Relaxed structures: ScIn2AlN4

In ScIn2AlN4, every In atom was replaced by Ga or Y. Each began in the structure of ScIn2AlN4, and the atoms and the lattice relaxed within its symmetry.

ScY2AlN4 (P4mm), held on the lattice of ScIn2AlN4, relaxed in PBE (VASP):
{"group": "P4mm", "cell": {"a": 3.217, "c": 9.053}, "sites": [["Al", "1a", 0, 0, 0.5049], ["N", "1a", 0, 0, 0.2826], ["N", "1a", 0, 0, 0.7291], ["N", "1b", 0.5, 0.5, 0.5093], ["N", "1b", 0.5, 0.5, 0.9957], ["Sc", "1b", 0.5, 0.5, 0.7303], ["Y", "1a", 0, 0, 0.9855], ["Y", "1b", 0.5, 0.5, 0.2626]]}
